Relaxed structures: HBr

In HBr at 1 GPa, every Br atom was replaced by F, Cl or I. Each began in the structure of HBr, and the atoms and the lattice relaxed at 1 GPa within its symmetry.

HBr (Cmc21), at 1 GPa, relaxed in LDA (GPAW):
{"group": "Cmc2_1", "cell": {"a": 5.699, "b": 4.864, "c": 4.945}, "sites": [["Br", "4a", 0, 0.2515, 0.2993], ["H", "4a", 0, 0.0253, 0.5217]]}

HBr (Cmc21), at 1 GPa, relaxed in r2SCAN+D4 (our DFT code):
{"group": "Cmc2_1", "cell": {"a": 5.936, "b": 5.117, "c": 5.275}, "sites": [["Br", "4a", 0, 0.259, 0.3138], ["H", "4a", 0, 0.0566, 0.5072]]}

HF (Cmc21), at 1 GPa, relaxed in HSE06+D3 (VASP) (doubtful: two programs disagree under rVV10):
{"group": "Cmc2_1", "cell": {"a": 4.997, "b": 3.225, "c": 4.055}, "sites": [["F", "4a", 0, 0.1943, 0.3067], ["H", "4a", 0, 0.0365, 0.5143]]}

HF (Cmc21), at 1 GPa, relaxed in rVV10 (our DFT code) (doubtful: two programs disagree under rVV10):
{"group": "Cmc2_1", "cell": {"a": 4.959, "b": 3.232, "c": 4.078}, "sites": [["F", "4a", 0, 0.2045, 0.3073], ["H", "4a", 0, 0.039, 0.5137]]}

HF (Cmc21), at 1 GPa, relaxed in r2SCAN+D3(BJ) (our DFT code) (doubtful: two programs disagree under rVV10):
{"group": "Cmc2_1", "cell": {"a": 4.916, "b": 3.165, "c": 4.065}, "sites": [["F", "4a", 0, 0.2066, 0.309], ["H", "4a", 0, 0.0419, 0.512]]}

HF (Cmc21), at 1 GPa, relaxed in r2SCAN+D4 (our DFT code):
{"group": "Cmc2_1", "cell": {"a": 4.924, "b": 3.167, "c": 4.072}, "sites": [["F", "4a", 0, 0.2068, 0.3093], ["H", "4a", 0, 0.0426, 0.5117]]}

HCl (Cmc21), at 1 GPa, relaxed in HSE06+D3 (VASP):
{"group": "Cmc2_1", "cell": {"a": 5.788, "b": 4.797, "c": 5.155}, "sites": [["Cl", "4a", 0, 0.251, 0.3194], ["H", "4a", 0, 0.065, 0.5016]]}

HCl (Cmc21), at 1 GPa, relaxed in rVV10 (our DFT code):
{"group": "Cmc2_1", "cell": {"a": 5.569, "b": 4.732, "c": 5.006}, "sites": [["Cl", "4a", 0, 0.2553, 0.3158], ["H", "4a", 0, 0.0609, 0.5052]]}

HCl (Cmc21), at 1 GPa, relaxed in r2SCAN+D3(BJ) (our DFT code):
{"group": "Cmc2_1", "cell": {"a": 5.562, "b": 4.781, "c": 5.012}, "sites": [["Cl", "4a", 0, 0.2517, 0.317], ["H", "4a", 0, 0.061, 0.504]]}

HCl (Cmc21), at 1 GPa, relaxed in r2SCAN+D4 (our DFT code):
{"group": "Cmc2_1", "cell": {"a": 5.582, "b": 4.796, "c": 5.021}, "sites": [["Cl", "4a", 0, 0.2511, 0.3172], ["H", "4a", 0, 0.0612, 0.5038]]}

HI (Cmc21), at 1 GPa, relaxed in HSE06+D3 (VASP):
{"group": "Cmc2_1", "cell": {"a": 6.538, "b": 5.663, "c": 5.799}, "sites": [["H", "4a", 0, 0.0656, 0.5074], ["I", "4a", 0, 0.275, 0.3136]]}

HI (Cmc21), at 1 GPa, relaxed in rVV10 (our DFT code):
{"group": "Cmc2_1", "cell": {"a": 6.292, "b": 5.57, "c": 5.67}, "sites": [["H", "4a", 0, 0.0562, 0.5118], ["I", "4a", 0, 0.2755, 0.3092]]}

HI (Cmc21), at 1 GPa, relaxed in r2SCAN+D3(BJ) (our DFT code):
{"group": "Cmc2_1", "cell": {"a": 6.33, "b": 5.608, "c": 5.699}, "sites": [["H", "4a", 0, 0.0558, 0.5101], ["I", "4a", 0, 0.2699, 0.3109]]}

HI (Cmc21), at 1 GPa, relaxed in LDA (GPAW):
{"group": "Cmc2_1", "cell": {"a": 6.063, "b": 5.345, "c": 5.373}, "sites": [["H", "4a", 0, 0.0198, 0.5247], ["I", "4a", 0, 0.2603, 0.2963]]}

HI (Cmc21), at 1 GPa, relaxed in r2SCAN+D4 (our DFT code):
{"group": "Cmc2_1", "cell": {"a": 6.362, "b": 5.625, "c": 5.711}, "sites": [["H", "4a", 0, 0.0568, 0.5098], ["I", "4a", 0, 0.2701, 0.3112]]}
